Relaxed structures: InAlPAs

Shear strain was applied to InAlPAs between [1-100] and [0001]. The strain is the decrease of the right angle between them, in hundredths of a radian. Only the atoms relaxed in the strained cells.

InAlPAs (P3m1), relaxed in r2SCAN:
{"group": "P3m1", "cell": {"a": 4.08, "c": 13.463}, "sites": [["Al", "1a", 0, 0, 0.2504], ["Al", "1a", 0, 0, 0.7492], ["As", "1a", 0, 0, 0.9312], ["As", "1c", "2/3", "1/3", 0.6912], ["In", "1c", "2/3", "1/3", 0.0083], ["In", "1c", "2/3", "1/3", 0.4948], ["P", "1a", 0, 0, 0.4265], ["P", "1c", "2/3", "1/3", 0.1985]]}

InAlPAs (P3m1), relaxed in PBEsol:
{"group": "P3m1", "cell": {"a": 4.07, "c": 13.41}, "sites": [["Al", "1a", 0, 0, 0.25], ["Al", "1a", 0, 0, 0.7489], ["As", "1a", 0, 0, 0.9316], ["As", "1c", "2/3", "1/3", 0.6908], ["In", "1c", "2/3", "1/3", 0.0087], ["In", "1c", "2/3", "1/3", 0.4945], ["P", "1a", 0, 0, 0.4267], ["P", "1c", "2/3", "1/3", 0.1988]]}

InAlPAs (P3m1), +1.5% shear strain between [1-100] and [0001], relaxed in r2SCAN:
{"group": "Cm", "cell": {"a": 7.067, "b": 4.08, "c": 13.464, "beta": 90.86}, "sites": [["Al", "2a", 0.0002, 0, 0.7492], ["Al", "2a", 0.4998, 0.5, 0.2504], ["As", "2a", 0.3326, 0, 0.6912], ["As", "2a", 0.4992, 0.5, 0.9311], ["In", "2a", 0.3342, 0, 0.0083], ["In", "2a", 0.3349, 0, 0.4949], ["P", "2a", 0.0001, 0, 0.4265], ["P", "2a", 0.3324, 0, 0.1985]]}

InAlPAs (P3m1), +1.5% shear strain between [1-100] and [0001], relaxed in PBEsol:
{"group": "Cm", "cell": {"a": 7.05, "b": 4.07, "c": 13.41, "beta": 90.86}, "sites": [["Al", "2a", 0.0004, 0, 0.7489], ["Al", "2a", 0.4998, 0.5, 0.25], ["As", "2a", 0.3327, 0, 0.6908], ["As", "2a", 0.499, 0.5, 0.9316], ["In", "2a", 0.3341, 0, 0.0087], ["In", "2a", 0.3349, 0, 0.4945], ["P", "2a", 0.0001, 0, 0.4267], ["P", "2a", 0.3323, 0, 0.1988]]}

InAlPAs (P3m1), +3% shear strain between [1-100] and [0001], relaxed in r2SCAN:
{"group": "Cm", "cell": {"a": 7.068, "b": 4.08, "c": 13.465, "beta": 91.72}, "sites": [["Al", "2a", 0.0005, 0, 0.7492], ["Al", "2a", 0.4996, 0.5, 0.2504], ["As", "2a", 0.3319, 0, 0.6912], ["As", "2a", 0.4982, 0.5, 0.9311], ["In", "2a", 0.335, 0, 0.0083], ["In", "2a", 0.3365, 0, 0.4949], ["P", "2a", 0.0001, 0, 0.4265], ["P", "2a", 0.3315, 0, 0.1985]]}

InAlPAs (P3m1), +3% shear strain between [1-100] and [0001], relaxed in PBEsol:
{"group": "Cm", "cell": {"a": 7.051, "b": 4.07, "c": 13.411, "beta": 91.72}, "sites": [["Al", "2a", 0.0009, 0, 0.7489], ["Al", "2a", 0.4997, 0.5, 0.25], ["As", "2a", 0.3322, 0, 0.6908], ["As", "2a", 0.4979, 0.5, 0.9316], ["In", "2a", 0.3347, 0, 0.0088], ["In", "2a", 0.3365, 0, 0.4945], ["P", "2a", 0, 0, 0.4267], ["P", "2a", 0.3314, 0, 0.1987]]}

InAlPAs (P3m1), +4.5% shear strain between [1-100] and [0001], relaxed in r2SCAN:
{"group": "Cm", "cell": {"a": 7.069, "b": 4.08, "c": 13.467, "beta": 92.58}, "sites": [["Al", "2a", 0.001, 0, 0.7492], ["Al", "2a", 0.4995, 0.5, 0.2504], ["As", "2a", 0.3314, 0, 0.6912], ["As", "2a", 0.4971, 0.5, 0.9311], ["In", "2a", 0.3356, 0, 0.0083], ["In", "2a", 0.338, 0, 0.4949], ["P", "2a", 0, 0, 0.4265], ["P", "2a", 0.3307, 0, 0.1984]]}

InAlPAs (P3m1), +4.5% shear strain between [1-100] and [0001], relaxed in PBEsol:
{"group": "Cm", "cell": {"a": 7.052, "b": 4.07, "c": 13.413, "beta": 92.58}, "sites": [["Al", "2a", 0.0015, 0, 0.7489], ["Al", "2a", 0.4997, 0.5, 0.25], ["As", "2a", 0.3318, 0, 0.6908], ["As", "2a", 0.4965, 0.5, 0.9315], ["In", "2a", 0.3352, 0, 0.0088], ["In", "2a", 0.338, 0, 0.4946], ["P", "2a", 0.3307, 0, 0.1987], ["P", "2a", 0.4999, 0.5, 0.4267]]}
